Pd9InSb2 (P-3m1)

This crystal was derived from Ni3In (Pm-3m) by replacing 66.7% of the In by Sb in an ordered pattern, then replacing Ni by Pd.

The DFT code relaxed the cell in r2SCAN, with the DFT code's soft PAW datasets, plane waves to 500 eV, Gaussian smearing of 0.1 eV. A copy was also relaxed with the hybrid HSE06, PBEsol and the machine-learned potential MACE-MPA-0.

Computing times, on virtual CPUs of a shared AMD EPYC server
Method | k-points | One run
r2SCAN | 7×7×5 | 89 s on 1 CPU
PBEsol | 7×7×5 | 52 s on 1 CPU
r2SCAN+rVV10 | 7×7×5 | 66 s on 1 CPU
HSE06 | 7×7×5 | 2.6 min on 12 CPUs
MACE-MPA-0 | n/a | under 1 s on 1 CPU
One run is the wall time to compute the 12-atom cell from scratch, at fixed geometry with those k-points, plus any analysis of its bands, orbitals and charges, which differs between methods.

HSE06 tends to make a metal's bands too wide and its moments too large, so a GGA is often nearer to measurement. The density of states is a broadened average over interpolated bands, and can be 20% or more from the value at the Fermi level itself.

Property | r2SCAN | HSE06 | PBEsol | MACE-MPA-0
Formation energy (eV/atom) | −0.438 | −0.609 | −0.446 | −0.433
Volume per atom (Å³) | 16.11 | 16.02 | 15.74 | 16.72
Bulk modulus (GPa) | n/a | n/a | 176 | 140
Density of states within 0.4 eV of E_F (states/eV per atom) | 0.37 | 0.27 | 0.38 | n/a
Shear modulus (GPa) | n/a | n/a | 63 | 44
Debye temperature from elasticity (K) | n/a | n/a | 310 | 265
Highest phonon at Γ (cm⁻¹) | 196 | n/a | 204 | 184

It has no band gap in r2SCAN. It has none in HSE06 either.

At 0 K, r2SCAN finds a vibration that is very soft or unstable, though PBEsol finds no imaginary vibration at the zone centre.

The crystal is trigonal, P-3m1 (No. 164), with a = 5.675 Å, c = 6.932 Å. Its sites are Pd 3e (0, 1/2, 0), 6i (0.1667, 0.3334, 0.333); In 1a (0, 0, 0); Sb 2d (2/3, 1/3, 0.330).